NaFeAlH6 (P312)

The starting structure is a calculated one from the Alexandria database (agm005098771).

Method
The geometry is from HSE06 (VASP, 520 eV cutoff) under symmetry constraints. Single-point runs followed with RPA@r2SCAN (VASP). Values from r2SCAN (VASP) follow a separate relaxation.

Computing times, on virtual CPUs of a shared Intel Xeon server
Method | k-points | One run
HSE06 (VASP) | 4×4×3 | not given
r2SCAN (VASP) | 7×7×5 | not given
rSCAN (GPAW) | 7×7×5 | 68 s on 2 CPUs
HSE03 (VASP) | 4×4×3 | not given
RPA@r2SCAN (VASP) | n/a | not given
PBEsol+DMFT (w2dynamics) | 14×14×10 | not given
One run is the wall time to compute the 9-atom cell from scratch, at fixed geometry with those k-points, plus any analysis of its bands, orbitals and charges, which differs between methods. Semilocal runs correct the energies, forces and stresses of HSE06 (VASP) and HSE03 (VASP) for a coarse k-mesh, and a single run's time leaves them out. The RPA's time for a cell covers about twenty starts of its program, on the primitive cell and several k-meshes, which count as one run. DMFT's k-points and times are for primitive cells, which can have fewer atoms, and one run covers its bands and all the iterations of its loop.

The properties listed below are for a state with no moment on Fe. The RPA's numerical error is about 5 meV per atom in a crystal with a clear gap and 15 in one without, or at times three times that, so it doesn't resolve smaller differences. Its formation energies count from magnetic elements whose own energies can be 0.1 to 0.2 eV per atom off. The HSE06 k-mesh is coarse, which can put its gap about 0.05 eV off.

Structure
The crystal is trigonal, P312 (No. 149), with a = 4.284 Å, c = 5.076 Å. Its sites are H 6l (0.0343, 0.3827, 0.305); Na 1a (0, 0, 0); Al 1f (2/3, 1/3, 1/2); Fe 1d (1/3, 2/3, 1/2). Na has 6 H at 2.21 Å; Al has 6 H at 1.78 Å; Fe has 6 H at 1.59 Å.

Properties
Band gap (eV): HSE06 gives 3.53, r2SCAN gives 1.67
Formation energy (eV/atom): HSE06 gives −0.178, r2SCAN gives −0.207, RPA@r2SCAN gives −0.177
Volume per atom (Å³): HSE06 gives 8.96, r2SCAN gives 8.83
Harmonic-mean electron mass (m_e): HSE06 gives 1.085, r2SCAN gives 1.086

LDA in the program GPAW disagrees on the formation energy, giving −0.336 eV/atom. Dynamical mean-field theory (PBEsol+DMFT in w2dynamics; U = 6.6 eV and J = 0.82 eV on Fe d) describes the paramagnet at 600 K. Such results depend on U and J, and a gap is typically 0.6 eV off. The paramagnet is an insulator, whose states are 89% Fe d just below the gap and 57% just above. It has a gap of about 1.2 eV and no large unscreened d moment.

Stability
At 0 K, PBEsol in the program Quantum ESPRESSO finds no imaginary vibration at the zone centre.